Relaxed structures: ScMnCo2C

In ScMnCo2C, one Co atom in 12 was replaced by Fe, Ga or Rh. All runs used one cell of 30 atoms, in which the atoms and the lattice relaxed.

ScMnCo2C (P2/m), spin-polarized, relaxed in PBEsol:
{"group": "P2/m", "cell": {"a": 3.781, "b": 3.781, "c": 3.811, "beta": 90.02}, "sites": [["C", "1h", 0.5, 0.5, 0.5], ["Co", "1f", 0, 0.5, 0.5], ["Co", "1g", 0.5, 0, 0.5], ["Mn", "1e", 0.5, 0.5, 0], ["Sc", "1a", 0, 0, 0]]}

Fe substituting for Co in ScMnCo2C (P2/m), 1 in 12, spin-polarized, relaxed in PBEsol:
{"group": "C2/m", "cell": {"a": 10.738, "b": 7.573, "c": 8.508, "beta": 108.76}, "sites": [["C", "2c", 0, 0, 0.5], ["C", "2d", 0, 0.5, 0.5], ["C", "4i", 0.1664, 0.5, 0.1664], ["C", "4i", 0.1669, 0, 0.1668], ["Co", "2a", 0, 0, 0], ["Co", "4h", 0, 0.2499, 0.5], ["Co", "4i", 0.1664, 0.5, 0.6663], ["Co", "4i", 0.1668, 0, 0.6667], ["Co", "8j", 0.1682, 0.2492, 0.1678], ["Fe", "2b", 0, 0.5, 0], ["Mn", "4i", 0.0835, 0.5, 0.3333], ["Mn", "4i", 0.0838, 0, 0.3338], ["Mn", "4i", 0.2496, 0.5, 0.9998], ["Sc", "4f", 0.25, 0.25, 0.5], ["Sc", "8j", 0.0828, 0.2499, 0.8333]]}

Fe substituting for Co in ScMnCo2C (P2/m), 1 in 12, spin-polarized, relaxed in r2SCAN (doubtful):
{"group": "C2/m", "cell": {"a": 10.847, "b": 7.844, "c": 8.565, "beta": 108.33}, "sites": [["C", "2c", 0, 0, 0.5], ["C", "2d", 0, 0.5, 0.5], ["C", "4i", 0.1673, 0, 0.1665], ["C", "4i", 0.1677, 0.5, 0.1675], ["Co", "2a", 0, 0, 0], ["Co", "4h", 0, 0.2504, 0.5], ["Co", "4i", 0.1657, 0.5, 0.6666], ["Co", "4i", 0.166, 0, 0.6663], ["Co", "8j", 0.1701, 0.2485, 0.1681], ["Fe", "2b", 0, 0.5, 0], ["Mn", "4i", 0.0843, 0, 0.3337], ["Mn", "4i", 0.0852, 0.5, 0.3344], ["Mn", "4i", 0.2492, 0, 0.9984], ["Sc", "4f", 0.25, 0.25, 0.5], ["Sc", "8j", 0.0823, 0.25, 0.8338]]}

Ga substituting for Co in ScMnCo2C (P2/m), 1 in 12, spin-polarized, relaxed in PBEsol:
{"group": "C2/m", "cell": {"a": 10.782, "b": 7.558, "c": 8.555, "beta": 108.18}, "sites": [["C", "2c", 0, 0, 0.5], ["C", "2d", 0, 0.5, 0.5], ["C", "4i", 0.1663, 0, 0.1675], ["C", "4i", 0.1799, 0.5, 0.1782], ["Co", "2a", 0, 0, 0], ["Co", "4h", 0, 0.2509, 0.5], ["Co", "4i", 0.1644, 0, 0.6575], ["Co", "4i", 0.1664, 0.5, 0.6654], ["Co", "8j", 0.1628, 0.2511, 0.1674], ["Ga", "2b", 0, 0.5, 0], ["Mn", "4i", 0.0808, 0.5, 0.3295], ["Mn", "4i", 0.0835, 0, 0.3331], ["Mn", "4i", 0.2463, 0.5, 0.9969], ["Sc", "4f", 0.25, 0.25, 0.5], ["Sc", "8j", 0.0904, 0.239, 0.8307]]}

Rh substituting for Co in ScMnCo2C (P2/m), 1 in 12, spin-polarized, relaxed in PBEsol:
{"group": "C2/m", "cell": {"a": 10.812, "b": 7.56, "c": 8.541, "beta": 108.19}, "sites": [["C", "2c", 0, 0, 0.5], ["C", "2d", 0, 0.5, 0.5], ["C", "4i", 0.1665, 0, 0.1671], ["C", "4i", 0.1762, 0.5, 0.1759], ["Co", "2a", 0, 0, 0], ["Co", "4h", 0, 0.2504, 0.5], ["Co", "4i", 0.1631, 0, 0.6625], ["Co", "4i", 0.1663, 0.5, 0.6673], ["Co", "8j", 0.1687, 0.2496, 0.1679], ["Mn", "4i", 0.0843, 0, 0.334], ["Mn", "4i", 0.0863, 0.5, 0.3373], ["Mn", "4i", 0.2471, 0, 0.9985], ["Rh", "2b", 0, 0.5, 0], ["Sc", "4f", 0.25, 0.25, 0.5], ["Sc", "8j", 0.0825, 0.2488, 0.8306]]}

Rh substituting for Co in ScMnCo2C (P2/m), 1 in 12, spin-polarized, relaxed in r2SCAN (doubtful):
{"group": "C2/m", "cell": {"a": 11.024, "b": 7.764, "c": 8.726, "beta": 107.51}, "sites": [["C", "2c", 0, 0, 0.5], ["C", "2d", 0, 0.5, 0.5], ["C", "4i", 0.1662, 0, 0.1671], ["C", "4i", 0.1769, 0.5, 0.1759], ["Co", "2a", 0, 0, 0], ["Co", "4h", 0, 0.2498, 0.5], ["Co", "4i", 0.164, 0, 0.66], ["Co", "4i", 0.1669, 0.5, 0.6663], ["Co", "8j", 0.165, 0.2501, 0.17], ["Mn", "4i", 0.0819, 0, 0.3317], ["Mn", "4i", 0.0826, 0.5, 0.3341], ["Mn", "4i", 0.2488, 0, 0.0018], ["Rh", "2b", 0, 0.5, 0], ["Sc", "4f", 0.25, 0.25, 0.5], ["Sc", "8j", 0.0851, 0.2485, 0.8313]]}
